Crystal record: ZrSc2N3 (Immm)

This crystal was derived from ZrN (Fm-3m) by replacing 66.7% of the Zr by Sc in an ordered pattern.

Method
VASP relaxed the cell in PBEsol, with PBE PAW potentials (N, Sc_sv, Zr_sv), a 520 eV cutoff, Gaussian smearing of 0.1 eV. A copy was also relaxed with the machine-learned potential PET-OMat-S.

Computing times, on virtual CPUs of a shared server
Method | k-points | One run
PBEsol (VASP) | 12×12×12 | 3.6 min on 2 CPUs
PET-OMat-S | n/a | under 1 s on 1 CPU
One run is the wall time to compute the 6-atom cell from scratch, at fixed geometry with those k-points, plus any analysis of its bands, orbitals and charges, which differs between methods.

The plasma energy is the unscreened one, from the bands' slopes on the Fermi surface, which was sampled on a fine grid of its own, and not on the k-mesh. It is not the plasmon's energy, which is shifted by transitions between bands. Among metals that have been measured, Drude fits to optical data mostly come within 10% of such values for simple and noble metals. They are up to about 40% lower for transition metals and their compounds, and lower still for strongly correlated ones. The mean over directions is a root mean square. The product ρλ of resistivity and mean free path follows from the Fermi surface alone, which was sampled on a fine grid of its own, and not on the k-mesh. It assumes one mean free path λ for all electrons, and gives neither ρ nor λ by itself. The smaller it is, the less resistivity a thin film's or wire's surfaces add. As a guide to real films it is rough: among metals that have been measured, fits to resistivity against thickness match it for some, and are larger for most, at times tenfold. The mean over directions is a harmonic one.

Structure
The crystal is orthorhombic (Immm). Its primitive cell in POSCAR format:
ZrSc2N3
1.0
0 -2.2507 2.2507
-4.4917 0 0
-2.2458 -4.4994 -2.2487
N Sc Zr
3 2 1
Direct
0 0 0
0.3341 0.3341 0.3319
0.6659 0.6659 0.6681
0.3322 0.8322 0.3355
0.6678 0.1678 0.6645
0 0.5 0

Properties
Property | PBEsol | PET-OMat-S
Formation energy (eV/atom) | −2.104 | −1.966
Volume per atom (Å³) | 11.37 | 11.71
Drude plasma energy (mean over directions), in eV | 5.66 | n/a
Resistivity times mean free path, ρλ (mean over directions), in 10⁻¹⁶ Ω m² | 13.33 | n/a

It has no band gap in PBEsol, and the states at the Fermi level are mainly Sc d, Zr d and N p.

Stability
At 0 K, PET-OMat-S finds no imaginary vibration in a supercell of 24 atoms. Its PBEsol energy of mixing from ZrN and ScN in the Fm-3m structure is −51 meV/atom.